Relaxed structures: Mg4YCu2

One point defect at a time was put into Mg4YCu2: Y-on-Mg antisite (4-fold site); Y vacancy; C interstitial. The perfect cell has 28 atoms. Its lattice was held, and the atoms relaxed.

Mg4YCu2 (R-3m), relaxed in r2SCAN:
{"group": "R-3m", "cell": {"a": 4.832, "c": 20.488}, "sites": [["Cu", "6c", 0, 0, 0.2886], ["Mg", "6c", 0, 0, 0.1614], ["Mg", "6c", 0, 0, 0.421], ["Y", "3a", 0, 0, 0]]}

Mg4YCu2 (R-3m), relaxed in PBEsol:
{"group": "R-3m", "cell": {"a": 4.776, "c": 20.452}, "sites": [["Cu", "6c", 0, 0, 0.2817], ["Mg", "6c", 0, 0, 0.1543], ["Mg", "6c", 0, 0, 0.4175], ["Y", "3a", 0, 0, 0]]}

A neutral Y-on-Mg antisite (4-fold site) in Mg4YCu2 (R-3m), 28-atom cell, relaxed in r2SCAN:
{"group": "R3m", "cell": {"a": 9.663, "c": 20.488}, "sites": [["Cu", "3a", 0, 0, 0.285], ["Cu", "3a", 0, 0, 0.7139], ["Cu", "9b", 0.1701, 0.3403, 0.0494], ["Cu", "9b", 0.1739, 0.3479, 0.6148], ["Mg", "3a", 0, 0, 0.1596], ["Mg", "3a", 0, 0, 0.4161], ["Mg", "3a", 0, 0, 0.5785], ["Mg", "9b", 0.0033, 0.5016, 0.4198], ["Mg", "9b", 0.0062, 0.5031, 0.8426], ["Mg", "9b", 0.0186, 0.5093, 0.155], ["Mg", "9b", 0.1709, 0.3417, 0.9162], ["Y", "3a", 0, 0, 0.0054], ["Y", "3a", 0, 0, 0.8489], ["Y", "9b", 0.1704, 0.3408, 0.3331]]}

A neutral Y-on-Mg antisite (4-fold site) in Mg4YCu2 (R-3m), 28-atom cell, relaxed in PBEsol:
{"group": "R3m", "cell": {"a": 9.553, "c": 20.452}, "sites": [["Cu", "3a", 0, 0, 0.2753], ["Cu", "3a", 0, 0, 0.7158], ["Cu", "9b", 0.1682, 0.3363, 0.0565], ["Cu", "9b", 0.1711, 0.3423, 0.6105], ["Mg", "3a", 0, 0, 0.1494], ["Mg", "3a", 0, 0, 0.4097], ["Mg", "3a", 0, 0, 0.5806], ["Mg", "9b", 0.0032, 0.5016, 0.4174], ["Mg", "9b", 0.0099, 0.5049, 0.8501], ["Mg", "9b", 0.023, 0.5115, 0.1507], ["Mg", "9b", 0.1697, 0.3393, 0.9204], ["Y", "3a", 0, 0, 0.0018], ["Y", "3a", 0, 0, 0.849], ["Y", "9b", 0.1703, 0.3407, 0.3339]]}

A neutral Y vacancy in Mg4YCu2 (R-3m), 28-atom cell, relaxed in r2SCAN:
{"group": "R-3m", "cell": {"a": 9.663, "c": 20.488}, "sites": [["Cu", "6c", 0, 0, 0.2877], ["Cu", "18h", 0.0369, 0.5184, 0.6975], ["Mg", "6c", 0, 0, 0.0734], ["Mg", "6c", 0, 0, 0.4227], ["Mg", "18h", 0.0205, 0.5103, 0.8266], ["Mg", "18h", 0.0241, 0.5121, 0.4254], ["Y", "9e", 0, 0.5, 0]]}

A neutral Y vacancy in Mg4YCu2 (R-3m), 28-atom cell, relaxed in PBEsol:
{"group": "R-3m", "cell": {"a": 9.553, "c": 20.452}, "sites": [["Cu", "6c", 0, 0, 0.2893], ["Cu", "18h", 0.0332, 0.5166, 0.6978], ["Mg", "6c", 0, 0, 0.0727], ["Mg", "6c", 0, 0, 0.4225], ["Mg", "18h", 0.0222, 0.5111, 0.8271], ["Mg", "18h", 0.0252, 0.5126, 0.4251], ["Y", "9e", 0, 0.5, 0]]}

A neutral C interstitial in Mg4YCu2 (R-3m), 28-atom cell, relaxed in r2SCAN:
{"group": "C2/m", "cell": {"a": 14.754, "b": 9.663, "c": 8.818, "beta": 118.54}, "sites": [["C", "2a", 0, 0, 0], ["Cu", "4i", 0.031, 0, 0.2393], ["Cu", "4i", 0.056, 0.5, 0.2195], ["Cu", "8j", 0.2114, 0.2747, 0.3007], ["Mg", "4i", 0.0763, 0.5, 0.6722], ["Mg", "4i", 0.1011, 0, 0.6376], ["Mg", "4i", 0.1661, 0, 0.0633], ["Mg", "4i", 0.1734, 0.5, 0.0761], ["Mg", "8j", 0.0773, 0.2522, 0.4209], ["Mg", "8j", 0.1669, 0.2509, 0.8313], ["Y", "4g", 0, 0.2484, 0], ["Y", "4i", 0.2485, 0.5, 0.5264]]}

A neutral C interstitial in Mg4YCu2 (R-3m), 28-atom cell, relaxed in PBEsol:
{"group": "C2/m", "cell": {"a": 14.708, "b": 9.553, "c": 8.769, "beta": 119.0}, "sites": [["C", "2a", 0, 0, 0], ["Cu", "4i", 0.0303, 0, 0.2392], ["Cu", "4i", 0.0341, 0.5, 0.2198], ["Cu", "8j", 0.2218, 0.2565, 0.2894], ["Mg", "4i", 0.0934, 0.5, 0.6573], ["Mg", "4i", 0.1004, 0, 0.6402], ["Mg", "4i", 0.1684, 0.5, 0.0822], ["Mg", "4i", 0.1693, 0, 0.0833], ["Mg", "8j", 0.0818, 0.2527, 0.4167], ["Mg", "8j", 0.1551, 0.2483, 0.843], ["Y", "4g", 0, 0.2483, 0], ["Y", "4i", 0.2482, 0.5, 0.5041]]}
